Relaxed structures: CuIn2

In CuIn2, every Cu atom was replaced by Rh or Ag. Each began in the structure of CuIn2, and the atoms and the lattice relaxed within its symmetry.

CuIn2 (Fm-3m), relaxed in LDA (GPAW):
{"group": "Fm-3m", "cell": {"a": 6.167}, "sites": [["Cu", "4a", 0, 0, 0], ["In", "8c", 0.25, 0.25, 0.25]]}

CuIn2 (Fm-3m), relaxed in BEEF-vdW (VASP):
{"group": "Fm-3m", "cell": {"a": 6.483}, "sites": [["Cu", "4a", 0, 0, 0], ["In", "8c", 0.25, 0.25, 0.25]]}

CuIn2 (Fm-3m), relaxed in LAK (VASP):
{"group": "Fm-3m", "cell": {"a": 6.459}, "sites": [["Cu", "4a", 0, 0, 0], ["In", "8c", 0.25, 0.25, 0.25]]}

RhIn2 (Fm-3m), relaxed in LAK (VASP):
{"group": "Fm-3m", "cell": {"a": 6.463}, "sites": [["In", "8c", 0.25, 0.25, 0.25], ["Rh", "4a", 0, 0, 0]]}

AgIn2 (Fm-3m), relaxed in BEEF-vdW (VASP):
{"group": "Fm-3m", "cell": {"a": 6.841}, "sites": [["Ag", "4a", 0, 0, 0], ["In", "8c", 0.25, 0.25, 0.25]]}

AgIn2 (Fm-3m), relaxed in LAK (VASP):
{"group": "Fm-3m", "cell": {"a": 6.862}, "sites": [["Ag", "4a", 0, 0, 0], ["In", "8c", 0.25, 0.25, 0.25]]}

AgIn2 (Fm-3m), relaxed in HSE06 (VASP):
{"group": "Fm-3m", "cell": {"a": 6.65}, "sites": [["Ag", "4a", 0, 0, 0], ["In", "8c", 0.25, 0.25, 0.25]]}

AgIn2 (Fm-3m), held on the lattice of CuIn2, relaxed in r2SCAN (VASP):
{"group": "Fm-3m", "cell": {"a": 6.3}, "sites": [["Ag", "4a", 0, 0, 0], ["In", "8c", 0.25, 0.25, 0.25]]}

AgIn2 (Fm-3m), held on the lattice of CuIn2, relaxed in PBEsol (VASP):
{"group": "Fm-3m", "cell": {"a": 6.263}, "sites": [["Ag", "4a", 0, 0, 0], ["In", "8c", 0.25, 0.25, 0.25]]}

AgIn2 (Fm-3m), held on the lattice of CuIn2, relaxed in LDA (GPAW):
{"group": "Fm-3m", "cell": {"a": 6.167}, "sites": [["Ag", "4a", 0, 0, 0], ["In", "8c", 0.25, 0.25, 0.25]]}

AgIn2 (Fm-3m), held on the lattice of CuIn2, relaxed in BEEF-vdW (VASP):
{"group": "Fm-3m", "cell": {"a": 6.483}, "sites": [["Ag", "4a", 0, 0, 0], ["In", "8c", 0.25, 0.25, 0.25]]}

AgIn2 (Fm-3m), held on the lattice of CuIn2, relaxed in LAK (VASP):
{"group": "Fm-3m", "cell": {"a": 6.46}, "sites": [["Ag", "4a", 0, 0, 0], ["In", "8c", 0.25, 0.25, 0.25]]}

AgIn2 (Fm-3m), held on the lattice of CuIn2, relaxed in HSE06 (VASP):
{"group": "Fm-3m", "cell": {"a": 6.341}, "sites": [["Ag", "4a", 0, 0, 0], ["In", "8c", 0.25, 0.25, 0.25]]}
